Relaxed structures: Au4Cu3Zn

In Au4Cu3Zn, every Zn atom was replaced by Li or Hg. Each began in the structure of Au4Cu3Zn, and the atoms and the lattice relaxed within its symmetry.

Au4Cu3Zn (I4/mmm), relaxed in PBEsol (our DFT code) (doubtful):
{"group": "I4/mmm", "cell": {"a": 4.057, "c": 14.065}, "sites": [["Au", "8g", 0, 0.5, 0.1263], ["Cu", "2a", 0, 0, 0], ["Cu", "4e", 0, 0, 0.2494], ["Zn", "2b", 0, 0, 0.5]]}

Au4Cu3Zn (I4/mmm), relaxed in r2SCAN (our DFT code):
{"group": "I4/mmm", "cell": {"a": 4.105, "c": 14.038}, "sites": [["Au", "8g", 0, 0.5, 0.1262], ["Cu", "2a", 0, 0, 0], ["Cu", "4e", 0, 0, 0.2494], ["Zn", "2b", 0, 0, 0.5]]}

Au4Cu3Zn (I4/mmm), relaxed in MS-B86bl (VASP):
{"group": "I4/mmm", "cell": {"a": 4.057, "c": 14.151}, "sites": [["Au", "8g", 0, 0.5, 0.1264], ["Cu", "2a", 0, 0, 0], ["Cu", "4e", 0, 0, 0.2497], ["Zn", "2b", 0, 0, 0.5]]}

Au4Cu3Zn (I4/mmm), relaxed in HSE06 (our DFT code):
{"group": "I4/mmm", "cell": {"a": 4.034, "c": 14.798}, "sites": [["Au", "8g", 0, 0.5, 0.1259], ["Cu", "2a", 0, 0, 0], ["Cu", "4e", 0, 0, 0.2494], ["Zn", "2b", 0, 0, 0.5]]}

Au4Cu3Li (I4/mmm), relaxed in r2SCAN (our DFT code):
{"group": "I4/mmm", "cell": {"a": 4.052, "c": 14.174}, "sites": [["Au", "8g", 0, 0.5, 0.1251], ["Cu", "2a", 0, 0, 0], ["Cu", "4e", 0, 0, 0.2492], ["Li", "2b", 0, 0, 0.5]]}

Au4Cu3Li (I4/mmm), relaxed in HSE06 (our DFT code):
{"group": "I4/mmm", "cell": {"a": 3.953, "c": 15.178}, "sites": [["Au", "8g", 0, 0.5, 0.1251], ["Cu", "2a", 0, 0, 0], ["Cu", "4e", 0, 0, 0.2491], ["Li", "2b", 0, 0, 0.5]]}

Au4Cu3Hg (I4/mmm), relaxed in r2SCAN (our DFT code):
{"group": "I4/mmm", "cell": {"a": 4.024, "c": 15.573}, "sites": [["Au", "8g", 0, 0.5, 0.1349], ["Cu", "2a", 0, 0, 0], ["Cu", "4e", 0, 0, 0.2497], ["Hg", "2b", 0, 0, 0.5]]}

Au4Cu3Hg (I4/mmm), relaxed in MS-B86bl (VASP):
{"group": "I4/mmm", "cell": {"a": 3.985, "c": 15.61}, "sites": [["Au", "8g", 0, 0.5, 0.1346], ["Cu", "2a", 0, 0, 0], ["Cu", "4e", 0, 0, 0.2498], ["Hg", "2b", 0, 0, 0.5]]}

Au4Cu3Hg (I4/mmm), relaxed in HSE06 (our DFT code):
{"group": "I4/mmm", "cell": {"a": 4.057, "c": 15.501}, "sites": [["Au", "8g", 0, 0.5, 0.1339], ["Cu", "2a", 0, 0, 0], ["Cu", "4e", 0, 0, 0.2498], ["Hg", "2b", 0, 0, 0.5]]}

Au4Cu3Hg (I4/mmm), held on the lattice of Au4Cu3Zn, relaxed in PBEsol (our DFT code) (doubtful):
{"group": "I4/mmm", "cell": {"a": 4.057, "c": 14.065}, "sites": [["Au", "8g", 0, 0.5, 0.1344], ["Cu", "2a", 0, 0, 0], ["Cu", "4e", 0, 0, 0.2497], ["Hg", "2b", 0, 0, 0.5]]}

Au4Cu3Hg (I4/mmm), held on the lattice of Au4Cu3Zn, relaxed in r2SCAN (our DFT code):
{"group": "I4/mmm", "cell": {"a": 4.105, "c": 14.039}, "sites": [["Au", "8g", 0, 0.5, 0.1349], ["Cu", "2a", 0, 0, 0], ["Cu", "4e", 0, 0, 0.2496], ["Hg", "2b", 0, 0, 0.5]]}

Au4Cu3Hg (I4/mmm), held on the lattice of Au4Cu3Zn, relaxed in HSE06 (our DFT code):
{"group": "I4/mmm", "cell": {"a": 4.034, "c": 14.798}, "sites": [["Au", "8g", 0, 0.5, 0.1337], ["Cu", "2a", 0, 0, 0], ["Cu", "4e", 0, 0, 0.25], ["Hg", "2b", 0, 0, 0.5]]}
